Relaxed structures: YZrZn2

The outermost plane of Y on both faces of a (110) film of YZrZn2 was replaced by La, Gd or Dy. The film has 12 atoms in its cell. They relaxed, at the in-plane lattice that an earlier step gave it.

A (110) film of YZrZn2, about 7 Å thick (on the ordered crystal's own axes), relaxed in PBEsol:
12
Lattice="6.7953 0 0 0 4.8102 0 0 0 17.8086" pbc="T T F"
Y 0 2.405 6.264
Zn 1.884 0 6.522
Zn 4.911 0 6.522
Zr 3.398 2.405 6.834
Y 0 0 8.904
Zr 3.398 0 8.904
Zn 1.572 2.405 8.904
Zn 5.224 2.405 8.904
Zr 3.398 2.405 10.974
Zn 1.884 0 11.286
Zn 4.911 0 11.286
Y 0 2.405 11.545

A (110) film of YZrZn2, about 7 Å thick (on the ordered crystal's own axes), with La for the outermost Y, relaxed in PBEsol:
12
Lattice="6.7953 0 0 0 4.8102 0 0 0 18.2819" pbc="T T F"
La 0 2.405 6.277
Zn 1.932 0 6.767
Zn 4.864 0 6.767
Zr 3.398 2.405 7.082
Y 0 0 9.141
Zr 3.398 0 9.141
Zn 1.544 2.405 9.141
Zn 5.251 2.405 9.141
Zr 3.398 2.405 11.2
Zn 1.932 0 11.515
Zn 4.864 0 11.515
La 0 2.405 12.005

A (110) film of YZrZn2, about 7 Å thick (on the ordered crystal's own axes), with Dy for the outermost Y, spin-polarized, relaxed in PBEsol:
12
Lattice="6.7953 0 0 0 4.8102 0 0 0 18.2819" pbc="T T F"
Dy 0 2.405 6.428
Zn 1.928 0 6.762
Zn 4.867 0 6.762
Zr 3.398 2.405 7.074
Y 0 0 9.141
Zr 3.398 0 9.141
Zn 1.56 2.405 9.141
Zn 5.235 2.405 9.141
Zr 3.398 2.405 11.208
Zn 1.928 0 11.519
Zn 4.867 0 11.519
Dy 0 2.405 11.854
